Relaxed structures: CuInO2

Shear strain was applied to CuInO2 between [0001] and [1-100]. The strain is the decrease of the right angle between them, in hundredths of a radian. Only the atoms relaxed in the strained cells.

CuInO2 (R-3m), relaxed in LDA+U (VASP):
{"group": "R-3m", "cell": {"a": 3.275, "c": 17.094}, "sites": [["Cu", "3a", 0, 0, 0], ["In", "3b", 0, 0, 0.5], ["O", "6c", 0, 0, 0.1049]]}

CuInO2 (R-3m), relaxed in r2SCAN+D4+SOC (our DFT code):
{"group": "R-3m", "cell": {"a": 3.294, "c": 17.303}, "sites": [["Cu", "3a", 0, 0, 0], ["In", "3b", 0, 0, 0.5], ["O", "6c", 0, 0, 0.1055]]}

CuInO2 (R-3m), relaxed in PBE0 (our DFT code):
{"group": "R-3m", "cell": {"a": 3.31, "c": 17.333}, "sites": [["Cu", "3a", 0, 0, 0], ["In", "3b", 0, 0, 0.5], ["O", "6c", 0, 0, 0.106]]}

CuInO2 (R-3m), relaxed in WC (SIESTA):
{"group": "R-3m", "cell": {"a": 3.329, "c": 17.367}, "sites": [["Cu", "3a", 0, 0, 0], ["In", "3b", 0, 0, 0.5], ["O", "6c", 0, 0, 0.1055]]}

CuInO2 (R-3m), +1.2% shear strain between [0001] and [1-100], relaxed in HSE06 (our DFT code):
{"group": "C2/m", "cell": {"a": 5.734, "b": 3.31, "c": 6.067, "beta": 107.67}, "sites": [["Cu", "2a", 0, 0, 0], ["In", "2d", 0, 0.5, 0.5], ["O", "4i", 0.108, 0, 0.318]]}

CuInO2 (R-3m), +1.2% shear strain between [0001] and [1-100], relaxed in PBEsol (our DFT code):
{"group": "C2/m", "cell": {"a": 5.731, "b": 3.309, "c": 6.04, "beta": 107.75}, "sites": [["Cu", "2a", 0, 0, 0], ["In", "2d", 0, 0.5, 0.5], ["O", "4i", 0.1074, 0, 0.3162]]}

CuInO2 (R-3m), +1.2% shear strain between [0001] and [1-100], relaxed in r2SCAN (our DFT code):
{"group": "C2/m", "cell": {"a": 5.728, "b": 3.307, "c": 6.059, "beta": 107.68}, "sites": [["Cu", "2a", 0, 0, 0], ["In", "2d", 0, 0.5, 0.5], ["O", "4i", 0.1076, 0, 0.3168]]}

CuInO2 (R-3m), +1.2% shear strain between [0001] and [1-100], relaxed in SOGGA (VASP):
{"group": "C2/m", "cell": {"a": 5.717, "b": 3.301, "c": 6.049, "beta": 107.67}, "sites": [["Cu", "2a", 0, 0, 0], ["In", "2d", 0, 0.5, 0.5], ["O", "4i", 0.1074, 0, 0.316]]}

CuInO2 (R-3m), +1.2% shear strain between [0001] and [1-100], relaxed in r2SCAN+D4+SOC (our DFT code):
{"group": "C2/m", "cell": {"a": 5.706, "b": 3.295, "c": 6.051, "beta": 107.63}, "sites": [["Cu", "2a", 0, 0, 0], ["In", "2d", 0, 0.5, 0.5], ["O", "4i", 0.1075, 0, 0.3165]]}

CuInO2 (R-3m), +1.2% shear strain between [0001] and [1-100], relaxed in PBE0 (our DFT code):
{"group": "C2/m", "cell": {"a": 5.732, "b": 3.31, "c": 6.064, "beta": 107.68}, "sites": [["Cu", "2a", 0, 0, 0], ["In", "2d", 0, 0.5, 0.5], ["O", "4i", 0.108, 0, 0.318]]}

CuInO2 (R-3m), +1.2% shear strain between [0001] and [1-100], relaxed in WC (SIESTA):
{"group": "C2/m", "cell": {"a": 5.766, "b": 3.329, "c": 6.078, "beta": 107.75}, "sites": [["Cu", "2a", 0, 0, 0], ["In", "2d", 0, 0.5, 0.5], ["O", "4i", 0.1075, 0, 0.3164]]}

CuInO2 (R-3m), +2.4% shear strain between [0001] and [1-100], relaxed in HSE06 (our DFT code):
{"group": "C2/m", "cell": {"a": 5.734, "b": 3.31, "c": 6.045, "beta": 107.05}, "sites": [["Cu", "2a", 0, 0, 0], ["In", "2d", 0, 0.5, 0.5], ["O", "4i", 0.1099, 0, 0.3179]]}

CuInO2 (R-3m), +2.4% shear strain between [0001] and [1-100], relaxed in PBEsol (our DFT code):
{"group": "C2/m", "cell": {"a": 5.731, "b": 3.309, "c": 6.019, "beta": 107.13}, "sites": [["Cu", "2a", 0, 0, 0], ["In", "2d", 0, 0.5, 0.5], ["O", "4i", 0.1093, 0, 0.3161]]}

CuInO2 (R-3m), +2.4% shear strain between [0001] and [1-100], relaxed in r2SCAN (our DFT code):
{"group": "C2/m", "cell": {"a": 5.729, "b": 3.307, "c": 6.037, "beta": 107.06}, "sites": [["Cu", "2a", 0, 0, 0], ["In", "2d", 0, 0.5, 0.5], ["O", "4i", 0.1095, 0, 0.3167]]}

CuInO2 (R-3m), +2.4% shear strain between [0001] and [1-100], relaxed in SOGGA (VASP):
{"group": "C2/m", "cell": {"a": 5.717, "b": 3.301, "c": 6.027, "beta": 107.05}, "sites": [["Cu", "2a", 0, 0, 0], ["In", "2d", 0, 0.5, 0.5], ["O", "4i", 0.1094, 0, 0.316]]}

CuInO2 (R-3m), +2.4% shear strain between [0001] and [1-100], relaxed in r2SCAN+D4+SOC (our DFT code):
{"group": "C2/m", "cell": {"a": 5.707, "b": 3.295, "c": 6.03, "beta": 107.01}, "sites": [["Cu", "2a", 0, 0, 0], ["In", "2d", 0, 0.5, 0.5], ["O", "4i", 0.1095, 0, 0.3164]]}

CuInO2 (R-3m), +2.4% shear strain between [0001] and [1-100], relaxed in PBE0 (our DFT code):
{"group": "C2/m", "cell": {"a": 5.733, "b": 3.31, "c": 6.042, "beta": 107.06}, "sites": [["Cu", "2a", 0, 0, 0], ["In", "2d", 0, 0.5, 0.5], ["O", "4i", 0.1099, 0, 0.3179]]}

CuInO2 (R-3m), +2.4% shear strain between [0001] and [1-100], relaxed in WC (SIESTA):
{"group": "C2/m", "cell": {"a": 5.767, "b": 3.329, "c": 6.056, "beta": 107.13}, "sites": [["Cu", "2a", 0, 0, 0], ["In", "2d", 0, 0.5, 0.5], ["O", "4i", 0.1095, 0, 0.3163]]}

CuInO2 (R-3m), +3.6% shear strain between [0001] and [1-100], relaxed in HSE06 (our DFT code):
{"group": "C2/m", "cell": {"a": 5.734, "b": 3.31, "c": 6.024, "beta": 106.43}, "sites": [["Cu", "2a", 0, 0, 0], ["In", "2d", 0, 0.5, 0.5], ["O", "4i", 0.1118, 0, 0.3178]]}

CuInO2 (R-3m), +3.6% shear strain between [0001] and [1-100], relaxed in PBEsol (our DFT code):
{"group": "C2/m", "cell": {"a": 5.732, "b": 3.309, "c": 5.997, "beta": 106.5}, "sites": [["Cu", "2a", 0, 0, 0], ["In", "2d", 0, 0.5, 0.5], ["O", "4i", 0.1112, 0, 0.316]]}

CuInO2 (R-3m), +3.6% shear strain between [0001] and [1-100], relaxed in r2SCAN (our DFT code):
{"group": "C2/m", "cell": {"a": 5.729, "b": 3.307, "c": 6.016, "beta": 106.43}, "sites": [["Cu", "2a", 0, 0, 0], ["In", "2d", 0, 0.5, 0.5], ["O", "4i", 0.1115, 0, 0.3166]]}

CuInO2 (R-3m), +3.6% shear strain between [0001] and [1-100], relaxed in SOGGA (VASP):
{"group": "C2/m", "cell": {"a": 5.718, "b": 3.301, "c": 6.006, "beta": 106.43}, "sites": [["Cu", "2a", 0, 0, 0], ["In", "2d", 0, 0.5, 0.5], ["O", "4i", 0.1114, 0, 0.3159]]}

CuInO2 (R-3m), +3.6% shear strain between [0001] and [1-100], relaxed in LDA+U (VASP):
{"group": "C2/m", "cell": {"a": 5.673, "b": 3.275, "c": 5.94, "beta": 106.49}, "sites": [["Cu", "2a", 0, 0, 0], ["In", "2d", 0, 0.5, 0.5], ["O", "4i", 0.1111, 0, 0.3146]]}

CuInO2 (R-3m), +3.6% shear strain between [0001] and [1-100], relaxed in r2SCAN+D4+SOC (our DFT code):
{"group": "C2/m", "cell": {"a": 5.707, "b": 3.295, "c": 6.008, "beta": 106.38}, "sites": [["Cu", "2a", 0, 0, 0], ["In", "2d", 0, 0.5, 0.5], ["O", "4i", 0.1115, 0, 0.3163]]}

CuInO2 (R-3m), +3.6% shear strain between [0001] and [1-100], relaxed in PBE0 (our DFT code):
{"group": "C2/m", "cell": {"a": 5.733, "b": 3.31, "c": 6.021, "beta": 106.43}, "sites": [["Cu", "2a", 0, 0, 0], ["In", "2d", 0, 0.5, 0.5], ["O", "4i", 0.1118, 0, 0.3178]]}

CuInO2 (R-3m), +3.6% shear strain between [0001] and [1-100], relaxed in WC (SIESTA):
{"group": "C2/m", "cell": {"a": 5.767, "b": 3.329, "c": 6.035, "beta": 106.5}, "sites": [["Cu", "2a", 0, 0, 0], ["In", "2d", 0, 0.5, 0.5], ["O", "4i", 0.1114, 0, 0.3162]]}
